Crystal record: GdNi2Ga3 (Cmcm)

The starting structure is that of CaNi2Ga3 (Cmcm), with Ca replaced by Gd.

VASP relaxed the atoms and the lattice in PBE+U, with PBE PAW potentials (Ni_pv, Ga_d, Gd), a 520 eV cutoff, Gaussian smearing of 0.1 eV, U = 6 eV on Gd f and 5×5×5 k-points along the computed cell's own vectors. The spins are collinear and spin–orbit coupling is left out, so no moment has an orbital part. An atom's moment is the part within a sphere round it, so the atoms' moments needn't add up to the cell's. In a test, a search of spin orders like the one below ended with antiparallel spins for three in four known antiferromagnets, and with parallel ones for seven in eight ferromagnets.

Computing times, on virtual CPUs of a shared server
Method | k-points | Work | Runs | Total CPU time
PBE+U (VASP) | 5×5×5 | 1 cell of 12 atoms, relaxed | 7 | 4.9 h
A total includes any relaxation, mostly from another method's geometry, and further runs for band edges, spin states, other properties or references, whose cells and meshes can differ.

The PBE+U formation energy is against the pure elements, each relaxed by the same method, and has no fitted corrections. In a test on known compounds, such values lay typically 0.05 eV per atom from measured enthalpies, and over 0.18 in one case of ten. It doesn't show whether the crystal is stable against other compounds.

Property | Method and value
Net spin moment of the 12-atom cell | PBE+U gives 14.58 μB
Formation energy | PBE+U gives −0.533 eV/atom
Volume | PBE+U gives 16.31 Å³ per atom

In PBE+U the state given has parallel spins, and no gap or one of under 0.1 eV. Its spins started with sizes of 1.5 μB on Ni and 7 μB on Gd. The crystal was first relaxed from a start with the spin of Gd opposed to those of the 3d metals, and two other patterns of signs were then tried at that geometry. The first state is the one given. The nearest other had antiparallel spins that cancel, and lay 10 meV per atom of Gd above it. So small a difference leaves the true order open. The relaxation kept the symmetry of the atoms and their starting spins. Any distortions of under 0.02 Å were then averaged out.

The crystal is orthorhombic (Cmcm). Its 12-atom cell in extended XYZ format, in Å:
12
Lattice="4.8047 -3.9395 0 4.8047 3.9395 0 0 0 5.171" pbc="T T T"
Ni 7.553 0 2.585
Ni 7.553 0 0
Ni 2.056 0 0
Ni 2.056 0 2.585
Ga 6.558 1.73 1.293
Ga 3.052 1.73 1.293
Ga 3.052 -1.73 3.878
Ga 4.805 3.578 1.293
Ga 4.805 -3.578 3.878
Ga 6.558 -1.73 3.878
Gd 4.805 1.237 3.878
Gd 4.805 -1.237 1.293

Spin moments in μB, in the same order of atoms:
PBE+U: −0.01 −0.01 −0.01 −0.01 −0.01 −0.01 −0.01 −0.01 −0.01 −0.01 6.96 6.96